Relaxed structures: Cu3N

Shear strain was applied to Cu3N between [001] and [110]. The strain is the decrease of the right angle between them, in hundredths of a radian. Only the atoms relaxed in the strained cells.

Cu3N (Pm-3m), relaxed in GAM (VASP):
{"group": "Pm-3m", "cell": {"a": 3.926}, "sites": [["Cu", "3c", 0, 0.5, 0.5], ["N", "1b", 0.5, 0.5, 0.5]]}

Cu3N (Pm-3m), relaxed in PBEsol+U (our DFT code):
{"group": "Pm-3m", "cell": {"a": 3.809}, "sites": [["Cu", "3c", 0, 0.5, 0.5], ["N", "1b", 0.5, 0.5, 0.5]]}

Cu3N (Pm-3m), relaxed in LDA (SIESTA):
{"group": "Pm-3m", "cell": {"a": 3.741}, "sites": [["Cu", "3c", 0, 0.5, 0.5], ["N", "1b", 0.5, 0.5, 0.5]]}

Cu3N (Pm-3m), +1.8% shear strain between [001] and [110], relaxed in r2SCAN (our DFT code):
{"group": "C2/m", "cell": {"a": 5.355, "b": 5.355, "c": 3.787, "beta": 91.03}, "sites": [["Cu", "2b", 0, 0.5, 0], ["Cu", "4f", 0.25, 0.25, 0.5], ["N", "2d", 0, 0.5, 0.5]]}

Cu3N (Pm-3m), +1.8% shear strain between [001] and [110], relaxed in PBEsol (GPAW):
{"group": "C2/m", "cell": {"a": 5.352, "b": 5.352, "c": 3.784, "beta": 91.03}, "sites": [["Cu", "2b", 0, 0.5, 0], ["Cu", "4f", 0.25, 0.25, 0.5], ["N", "2d", 0, 0.5, 0.5]]}

Cu3N (Pm-3m), +1.8% shear strain between [001] and [110], relaxed in GAM (VASP):
{"group": "C2/m", "cell": {"a": 5.552, "b": 5.552, "c": 3.926, "beta": 91.03}, "sites": [["Cu", "2b", 0, 0.5, 0], ["Cu", "4f", 0.25, 0.25, 0.5], ["N", "2d", 0, 0.5, 0.5]]}

Cu3N (Pm-3m), +1.8% shear strain between [001] and [110], relaxed in PBEsol+U (our DFT code):
{"group": "C2/m", "cell": {"a": 5.387, "b": 5.387, "c": 3.809, "beta": 91.03}, "sites": [["Cu", "2b", 0, 0.5, 0], ["Cu", "4f", 0.25, 0.25, 0.5], ["N", "2d", 0, 0.5, 0.5]]}

Cu3N (Pm-3m), +1.8% shear strain between [001] and [110], relaxed in HSE06 (our DFT code):
{"group": "C2/m", "cell": {"a": 5.398, "b": 5.397, "c": 3.817, "beta": 91.03}, "sites": [["Cu", "2b", 0, 0.5, 0], ["Cu", "4f", 0.25, 0.25, 0.5], ["N", "2d", 0, 0.5, 0.5]]}

Cu3N (Pm-3m), +1.8% shear strain between [001] and [110], relaxed in LDA (SIESTA):
{"group": "C2/m", "cell": {"a": 5.291, "b": 5.29, "c": 3.741, "beta": 91.03}, "sites": [["Cu", "2b", 0, 0.5, 0], ["Cu", "4f", 0.25, 0.25, 0.5], ["N", "2d", 0, 0.5, 0.5]]}

Cu3N (Pm-3m), +3.6% shear strain between [001] and [110], relaxed in r2SCAN (our DFT code):
{"group": "C2/m", "cell": {"a": 5.356, "b": 5.355, "c": 3.787, "beta": 92.06}, "sites": [["Cu", "2b", 0, 0.5, 0], ["Cu", "4f", 0.25, 0.25, 0.5], ["N", "2d", 0, 0.5, 0.5]]}

Cu3N (Pm-3m), +3.6% shear strain between [001] and [110], relaxed in PBEsol (GPAW):
{"group": "C2/m", "cell": {"a": 5.353, "b": 5.352, "c": 3.785, "beta": 92.06}, "sites": [["Cu", "2b", 0, 0.5, 0], ["Cu", "4f", 0.25, 0.25, 0.5], ["N", "2d", 0, 0.5, 0.5]]}

Cu3N (Pm-3m), +3.6% shear strain between [001] and [110], relaxed in PBEsol+U (our DFT code):
{"group": "C2/m", "cell": {"a": 5.388, "b": 5.387, "c": 3.81, "beta": 92.06}, "sites": [["Cu", "2b", 0, 0.5, 0], ["Cu", "4f", 0.25, 0.25, 0.5], ["N", "2d", 0, 0.5, 0.5]]}

Cu3N (Pm-3m), +3.6% shear strain between [001] and [110], relaxed in HSE06 (our DFT code):
{"group": "C2/m", "cell": {"a": 5.398, "b": 5.397, "c": 3.817, "beta": 92.06}, "sites": [["Cu", "2b", 0, 0.5, 0], ["Cu", "4f", 0.25, 0.25, 0.5], ["N", "2d", 0, 0.5, 0.5]]}

Cu3N (Pm-3m), +5.4% shear strain between [001] and [110], relaxed in r2SCAN (our DFT code):
{"group": "C2/m", "cell": {"a": 5.357, "b": 5.355, "c": 3.788, "beta": 93.09}, "sites": [["Cu", "2b", 0, 0.5, 0], ["Cu", "4f", 0.25, 0.25, 0.5], ["N", "2d", 0, 0.5, 0.5]]}

Cu3N (Pm-3m), +5.4% shear strain between [001] and [110], relaxed in PBEsol (GPAW):
{"group": "C2/m", "cell": {"a": 5.354, "b": 5.352, "c": 3.786, "beta": 93.09}, "sites": [["Cu", "2b", 0, 0.5, 0], ["Cu", "4f", 0.25, 0.25, 0.5], ["N", "2d", 0, 0.5, 0.5]]}

Cu3N (Pm-3m), +5.4% shear strain between [001] and [110], relaxed in GAM (VASP):
{"group": "C2/m", "cell": {"a": 5.554, "b": 5.552, "c": 3.927, "beta": 93.09}, "sites": [["Cu", "2b", 0, 0.5, 0], ["Cu", "4f", 0.25, 0.25, 0.5], ["N", "2d", 0, 0.5, 0.5]]}

Cu3N (Pm-3m), +5.4% shear strain between [001] and [110], relaxed in PBEsol+U (our DFT code):
{"group": "C2/m", "cell": {"a": 5.389, "b": 5.387, "c": 3.81, "beta": 93.09}, "sites": [["Cu", "2b", 0, 0.5, 0], ["Cu", "4f", 0.25, 0.25, 0.5], ["N", "2d", 0, 0.5, 0.5]]}

Cu3N (Pm-3m), +5.4% shear strain between [001] and [110], relaxed in HSE06 (our DFT code):
{"group": "C2/m", "cell": {"a": 5.399, "b": 5.397, "c": 3.818, "beta": 93.09}, "sites": [["Cu", "2b", 0, 0.5, 0], ["Cu", "4f", 0.25, 0.25, 0.5], ["N", "2d", 0, 0.5, 0.5]]}

Cu3N (Pm-3m), +5.4% shear strain between [001] and [110], relaxed in LDA (SIESTA):
{"group": "C2/m", "cell": {"a": 5.292, "b": 5.29, "c": 3.742, "beta": 93.09}, "sites": [["Cu", "2b", 0, 0.5, 0], ["Cu", "4f", 0.25, 0.25, 0.5], ["N", "2d", 0, 0.5, 0.5]]}
